Relaxed structures: ZrTi6Sn4

In ZrTi6Sn4, a fraction x of the Sn atoms was replaced by Si. Every composition used one cell of 11 atoms with 4 of these sites, and the atoms and the lattice relaxed.

ZrTi6Sn4 (R-3m), relaxed in OFR2 (VASP):
{"group": "R-3m", "cell": {"a": 5.664, "c": 22.447}, "sites": [["Sn", "6c", 0, 0, 0.1252], ["Sn", "6c", 0, 0, 0.3322], ["Ti", "18h", 0.0082, 0.5041, 0.1061], ["Zr", "3a", 0, 0, 0]]}

ZrTi6Sn3Si (R3m), relaxed in PBEsol (VASP):
{"group": "R3m", "cell": {"a": 5.575, "c": 21.913}, "sites": [["Si", "3a", 0, 0, 0.8736], ["Sn", "3a", 0, 0, 0.1215], ["Sn", "3a", 0, 0, 0.3333], ["Sn", "3a", 0, 0, 0.6688], ["Ti", "9b", 0.0014, 0.5007, 0.1108], ["Ti", "9b", 0.1706, 0.3411, 0.2257], ["Zr", "3a", 0, 0, 0.9933]]}

ZrTi6Sn3Si (R3m), relaxed in OFR2 (VASP):
{"group": "R3m", "cell": {"a": 5.607, "c": 21.918}, "sites": [["Si", "3a", 0, 0, 0.8736], ["Sn", "3a", 0, 0, 0.1213], ["Sn", "3a", 0, 0, 0.3334], ["Sn", "3a", 0, 0, 0.6687], ["Ti", "9b", 0.0007, 0.5003, 0.1112], ["Ti", "9b", 0.1701, 0.3403, 0.2255], ["Zr", "3a", 0, 0, 0.993]]}

ZrTi6Sn2Si2 (R3m), relaxed in PBEsol (VASP):
{"group": "R3m", "cell": {"a": 5.5, "c": 21.61}, "sites": [["Si", "3a", 0, 0, 0.1277], ["Si", "3a", 0, 0, 0.6669], ["Sn", "3a", 0, 0, 0.3313], ["Sn", "3a", 0, 0, 0.8768], ["Ti", "9b", 0.0017, 0.5008, 0.1039], ["Ti", "9b", 0.1704, 0.3408, 0.2265], ["Zr", "3a", 0, 0, 0.0061]]}

ZrTi6Sn2Si2 (R3m), relaxed in OFR2 (VASP):
{"group": "R3m", "cell": {"a": 5.535, "c": 21.619}, "sites": [["Si", "3a", 0, 0, 0.3332], ["Si", "3a", 0, 0, 0.8722], ["Sn", "3a", 0, 0, 0.1231], ["Sn", "3a", 0, 0, 0.6686], ["Ti", "9b", 0.0064, 0.5032, 0.1071], ["Ti", "9b", 0.1672, 0.3345, 0.2293], ["Zr", "3a", 0, 0, 0.9936]]}

ZrTi6SnSi3 (R3m), relaxed in PBEsol (VASP):
{"group": "R3m", "cell": {"a": 5.416, "c": 21.145}, "sites": [["Si", "3a", 0, 0, 0.1248], ["Si", "3a", 0, 0, 0.6674], ["Si", "3a", 0, 0, 0.8758], ["Sn", "3a", 0, 0, 0.3326], ["Ti", "9b", 0.1688, 0.3376, 0.4413], ["Ti", "9b", 0.1697, 0.3394, 0.2251], ["Zr", "3a", 0, 0, 0.0001]]}

ZrTi6SnSi3 (R3m), relaxed in OFR2 (VASP):
{"group": "R3m", "cell": {"a": 5.457, "c": 21.117}, "sites": [["Si", "3a", 0, 0, 0.1244], ["Si", "3a", 0, 0, 0.3327], ["Si", "3a", 0, 0, 0.8752], ["Sn", "3a", 0, 0, 0.6673], ["Ti", "9b", 0.0044, 0.5022, 0.8916], ["Ti", "9b", 0.0051, 0.5026, 0.1085], ["Zr", "3a", 0, 0, 0]]}

ZrTi6Si4 (R-3m), relaxed in PBEsol (VASP):
{"group": "R-3m", "cell": {"a": 5.343, "c": 20.754}, "sites": [["Si", "6c", 0, 0, 0.1261], ["Si", "6c", 0, 0, 0.3328], ["Ti", "18h", 0.0017, 0.5008, 0.1039], ["Zr", "3a", 0, 0, 0]]}

ZrTi6Si4 (R-3m), relaxed in OFR2 (VASP):
{"group": "R-3m", "cell": {"a": 5.386, "c": 20.72}, "sites": [["Si", "6c", 0, 0, 0.1263], ["Si", "6c", 0, 0, 0.3329], ["Ti", "18h", 0.0012, 0.5006, 0.104], ["Zr", "3a", 0, 0, 0]]}
